Crystal record: ScAlBN3 (P-3m1)

ScAlBN3 was derived from GaAlBN3 (P-3m1; itself made from BN by substitution) by replacing Ga by Sc.

Method
The geometry is from rVV10 (420 eV cutoff) under symmetry constraints.

Computing times, on virtual CPUs of a shared Intel Xeon (Granite Rapids) server
Method | k-points | One run
rVV10 | 13×13×2 | 39 s on 1 CPU
HSE06 | 7×7×1 | 2.2 min on 1 CPU
One run is the wall time to compute the 12-atom cell from scratch, at fixed geometry with those k-points, plus any analysis of its bands, orbitals and charges, which differs between methods.

A machine-learned potential finds that this structure, once disturbed, distorts and gains at least 806 meV per atom. The density of states is a broadened average over interpolated bands, and can be 20% or more from the value at the Fermi level itself. The geometry comes from the rVV10 functional, which tends to make lattice constants too large, by up to about 3%.

Structure
The crystal is trigonal (P-3m1). Its primitive cell in POSCAR format:
ScAlBN3
1.0
3.0351 0 0
-1.5175 2.6284 0
0 0 20.2232
B N Al Sc
2 6 2 2
Direct
0 0 0.2459
0 0 0.7541
0.6667 0.3333 0.0645
0.3333 0.6667 0.2432
0.6667 0.3333 0.409
0.3333 0.6667 0.591
0.6667 0.3333 0.7568
0.3333 0.6667 0.9355
0 0 0.5915
0 0 0.4085
0 0 0.1023
0 0 0.8977

Properties
Property | rVV10
Formation energy (eV/atom) | −0.315
Volume per atom (Å³) | 13.44
Density of states within 0.4 eV of E_F (states/eV per atom) | 0.40

It has no band gap in rVV10, and the states at the Fermi level are mainly N p and B p.